Monoclinic V2Si2O7 from first principles

The starting structure is a calculated one from the Alexandria database (agm003208639).

Structure relaxed by HSE06 in a DFT program. Relaxed separately: r2SCAN, the machine-learned potential PET-OMat-S and PBEsol.

Computing times, on virtual CPUs of a shared AMD EPYC server
Method | k-points | One run
HSE06 | 7×7×7 | 2 min on 8 CPUs
PBEsol | 7×7×7 | 82 s on 1 CPU
r2SCAN | 7×7×7 | 84 s on 2 CPUs
r2SCAN (second run) | 7×7×7 | 1.7 min on 1 CPU
PET-OMat-S | n/a | under 1 s on 1 CPU
PBEsol+DMFT (w2dynamics) | 8×8×8 | not given
One run is the wall time to compute the 11-atom cell from scratch, at fixed geometry with those k-points, plus any analysis of its bands, orbitals and charges, which differs between methods. DMFT's k-points and times are for primitive cells, which can have fewer atoms, and one run covers its bands and all the iterations of its loop.

The density of states is a broadened average over interpolated bands, and can be 20% or more from the value at the Fermi level itself. Bulk V2Si2O7 was computed with parallel spins. At its relaxed geometry under PBEsol, the lower of two antiparallel starts ends within 15 meV per magnetic atom, so the true order is left open.

Band gap (eV): HSE06 gives 2.81, r2SCAN gives 0.46, PBEsol gives 0.00
Formation energy (eV/atom): HSE06 gives −2.808, r2SCAN gives −2.782, PBEsol gives −2.501
Spin moment per atom (μB): HSE06 gives 0.36, r2SCAN gives 0.36, PBEsol gives 0.36
Volume per atom (Å³): HSE06 gives 10.71, r2SCAN gives 10.72, PET-OMat-S gives 11.16, PBEsol gives 10.57
Bulk modulus (GPa): PET-OMat-S gives 172, PBEsol gives 188
Density of states within 0.4 eV of E_F (states/eV per atom): PBEsol gives 0.49
Shear modulus (GPa): PET-OMat-S gives 63, PBEsol gives 58
Debye temperature from elasticity (K): PET-OMat-S gives 622, PBEsol gives 592

Dynamical mean-field theory (PBEsol+DMFT in w2dynamics; U = 5.8 eV and J = 0.64 eV on V d; a static U of 8 eV on O p) describes the paramagnet at 600 K. Such results depend on U and J, and a gap is typically 0.6 eV off. The paramagnet is an insulator, whose states are 88% V d just below the gap and 93% just above. It has a gap of about 1.5 eV and unscreened d moments of up to 2.0 μB.

At 0 K, PBEsol finds it unstable, with imaginary vibration at the zone centre (down to 53i cm⁻¹).

data_V2Si2O7
_symmetry_space_group_name_H-M 'C2/m'
_symmetry_Int_Tables_number 12
_cell_length_a 6.232
_cell_length_b 8.373
_cell_length_c 4.615
_cell_angle_alpha 90
_cell_angle_beta 101.97
_cell_angle_gamma 90
loop_
_atom_site_label
_atom_site_fract_x
_atom_site_fract_y
_atom_site_fract_z
O1 0 0 0
O2 0.3993 0 0.2268
O3 0.2612 0.3392 0.2938
Si1 0.7696 0 0.0969
V1 0 0.3143 0.5